Relaxed structures: Ga4N3Cl3

Sheets with different numbers of layers were taken from layered Ga4N3Cl3, stacked as in the bulk. Each sheet stands free in vacuum, and its atoms and in-plane lattice relaxed.

A sheet of Ga4N3Cl3 (Cm), 1 layer, relaxed in PBE+D3(BJ) (Quantum ESPRESSO):
10
Lattice="8.31 -0.0152 0 -0.6439 3.2226 0 0 0 18.6339" pbc="T T F"
Cl 6.194 2.913 6.517
Cl 1.373 1.95 6.584
Ga 0.38 0.076 7.524
N 0.454 0.091 9.394
N 2.794 2.234 10.019
Ga 3.974 0.794 10.08
N 5.795 1.158 10.095
Ga 6.314 2.937 10.116
Ga 0.978 1.871 10.17
Cl 0.029 1.681 12.169

A sheet of Ga4N3Cl3 (Cm), 2 layers, relaxed in PBE+D3(BJ) (Quantum ESPRESSO) (doubtful):
20
Lattice="8.3402 -0.01 0 -0.6442 3.2242 0 0 0 25.5753" pbc="T T F"
Cl 1.287 1.934 6.409
Cl 6.132 2.902 6.449
Ga 0.322 0.064 7.386
N 0.462 0.092 9.254
N 2.842 2.244 9.833
Ga 4.017 0.803 9.995
Ga 1.029 1.882 9.98
Ga 6.365 2.948 10.038
N 5.843 1.168 10.06
Cl 0.116 1.7 12.005
Cl 3.143 0.628 13.381
Cl 5.908 2.857 13.816
Ga 4.857 0.97 14.62
N 4.734 0.946 16.489
N 1.717 2.019 17.032
Ga 2.882 0.576 17.053
Ga -0.106 1.655 17.168
N 7.05 3.085 17.181
Ga 5.226 2.721 17.322
Cl 4.223 2.52 19.276
